Magnetic moments of Fe6GeO8 (Cc)

The starting structure is that of Sn6SiO8 (P63mc), with Sn replaced by Fe, and Si replaced by Ge.

Method
VASP relaxed the atoms and the lattice in PBE+U, with PBE PAW potentials (O, Fe_pv, Ge_d), a 520 eV cutoff, Gaussian smearing of 0.05 eV, U = 5.3 eV on Fe d and 4×4×2 k-points along the computed cell's own vectors. r2SCAN was run once at that geometry, with no U, from the same starting spins. The spins are collinear and spin–orbit coupling is left out, so no moment has an orbital part. An atom's moment is the part within a sphere round it, so the atoms' moments needn't add up to the cell's. In a test, such moments on V to Ni lay typically 0.2 to 0.4 μB from measured ordered moments. In a test, a search of spin orders like the one below ended with antiparallel spins for three in four known antiferromagnets, and with parallel ones for seven in eight ferromagnets.

Computing times, on virtual CPUs of a shared server
Method | k-points | Work | Runs | Total CPU time
PBE+U (VASP) | 4×4×2 | 1 cell of 30 atoms, relaxed | 7 | 51 h
r2SCAN (VASP) | 4×4×2 | 1 cell of 30 atoms, fixed geometry | 1 | 15 h
A total includes any relaxation, mostly from another method's geometry, and further runs for band edges, spin states, other properties or references, whose cells and meshes can differ.

A machine-learned potential finds that the relaxed structure, once disturbed, distorts and gains about 214 meV per atom or more. The relaxed crystal lies within 0.1 Å of the higher symmetry P63mc. In a test of crystals so near a higher symmetry, about one in twenty had stopped over 1 meV per atom short of its minimum. The PBE+U formation energy is against the pure elements, each relaxed by the same method but with no U on Fe. It includes the fitted corrections of Wang et al. (2021) that the Materials Project uses: −0.687 eV for each O and −2.256 eV for each Fe. In a test on known compounds, such values lay typically 0.05 eV per atom from measured enthalpies, and over 0.18 in one case of ten. It doesn't show whether the crystal is stable against other compounds.

Results
Property | Method and value
Net spin moment of the 30-atom cell | PBE+U gives 0.00 μB, r2SCAN gives 0.01 μB
Formation energy | PBE+U gives −1.247 eV/atom
Volume | PBE+U gives 16.95 Å³ per atom

In PBE+U the state given has antiparallel spins that cancel, and a gap at the computed k-points. Its spins started with sizes of 5 μB on Fe. The crystal was first relaxed from a start with parallel spins, and two other patterns of signs were then tried at that geometry. The lower lay 17 meV per atom of Fe below the first state, so it was relaxed in its turn and is the one given. The first had parallel spins, with a net moment of 48.00 μB for this cell. An order that wasn't tried may lie lower. The relaxation kept the symmetry of the atoms and their starting spins. Any distortions of under 0.02 Å were then averaged out. The crystal started in the space group P63mc and ended in Cc. That change may belong to this one state at 0 K, and need not be seen in a sample.

Structure
The crystal is monoclinic, Cc (No. 9), with a = 7.056 Å, b = 12.210 Å, c = 11.804 Å, β = 90.1°. These and the sites are of the conventional cell, and the computed one has 30 atoms.

Element | Site | Position | Spin moment in PBE+U (μB) | Spin moment in r2SCAN (μB)
O | 4a | 0.2520, 0.0835, 0.9064 | 0.05 | −0.09
O | 4a | 0.4998, 0.0287, 0.5505 | 0.04 | −0.07
O | 4a | 0.4995, 0.1669, 0.1826 | 0.02 | −0.06
O | 4a | 0.2056, 0.2642, 0.0486 | 0.02 | −0.03
O | 4a | 0.2927, 0.2350, 0.5498 | −0.02 | 0.04
O | 4a | 0.4995, 0.6668, 0.4078 | −0.05 | 0.10
O | 4a | 0.2494, 0.4160, 0.4080 | −0.03 | 0.07
O | 4a | 0.0017, 0.3322, 0.2451 | −0.02 | 0.04
Fe | 4a | 0.1961, 0.6009, 0.0687 | 3.70 | −3.59
Fe | 4a | 0.2914, 0.2372, 0.8607 | 3.68 | −3.54
Fe | 4a | 0.3026, 0.1011, 0.0684 | 3.71 | −3.60
Fe | 4a | 0.2090, 0.2631, 0.3605 | −3.68 | 3.55
Fe | 4a | 0.0000, 0.4715, 0.3592 | −3.68 | 3.53
Fe | 4a | 0.0005, 0.2025, 0.5693 | −3.71 | 3.61
Ge | 4a | 0.0001, 0.3333, 0.0973 | 0.01 | −0.01